V3Cr2Ru (P4/mmm)

The starting structure is a calculated one from the Open Quantum Materials Database.

How was it computed?
We optimised the atoms and lattice with plane-wave r2SCAN in our DFT code, keeping the symmetry. We then ran the hybrid HSE06 (our DFT code) on the result. For comparison we relaxed it with PBEsol (our DFT code) and the machine-learned potential PET-OMat-S.

Computing times, on virtual CPUs of a shared Intel Xeon server
Method | k-points | One run
r2SCAN (our DFT code) | 13×13×4 | 1.7 min on 1 CPU
r2SCAN (VASP) | 13×13×4 | not given
PBEsol (our DFT code) | 13×13×4 | 70 s on 1 CPU
r2SCAN (our DFT code, second run) | 13×13×4 | 76 s on 1 CPU
HSE06 (our DFT code) | 12×12×4 | 2 min on 6 CPUs
HISS (our DFT code) | 12×12×4 | 2.4 min on 6 CPUs
PET-OMat-S | n/a | under 1 s on 1 CPU
One run is the wall time to compute the 6-atom cell from scratch, at fixed geometry with those k-points, plus any analysis of its bands, orbitals and charges, which differs between methods.

The properties listed below are for a state with no moment on Cr. HSE06 tends to make a metal's bands too wide and its moments too large, so a GGA is often nearer to measurement. The density of states is a broadened average over interpolated bands, and can be 20% or more from the value at the Fermi level itself.

What does the calculation predict?
Formation energy (eV/atom): r2SCAN gives −0.161, PBEsol gives −0.213, PET-OMat-S gives −0.209
Volume per atom (Å³): r2SCAN gives 12.53, PBEsol gives 12.30, PET-OMat-S gives 12.75
Bulk modulus (GPa): PBEsol gives 256, PET-OMat-S gives 224
Density of states at E_F (states/eV per atom): r2SCAN gives 0.68, HSE06 gives 0.55, PBEsol gives 0.70
Shear modulus (GPa): PBEsol gives 88, PET-OMat-S gives 82
Debye temperature from elasticity (K): PBEsol gives 479, PET-OMat-S gives 464

It has no band gap in r2SCAN, and the states at the Fermi level are mainly Cr d and V d. It has none in HSE06 or HISS either.

What is known of its stability?
At 0 K, PBEsol finds no imaginary vibration at the zone centre.

Where are the atoms?
data_V3Cr2Ru
_symmetry_space_group_name_H-M 'P4/mmm'
_symmetry_Int_Tables_number 123
_cell_length_a 2.921
_cell_length_b 2.921
_cell_length_c 8.813
_cell_angle_alpha 90
_cell_angle_beta 90
_cell_angle_gamma 90
loop_
_atom_site_label
_atom_site_fract_x
_atom_site_fract_y
_atom_site_fract_z
V1 0 0 0
V2 0 0 0.3238
Cr1 0.5 0.5 0.1651
Ru1 0.5 0.5 0.5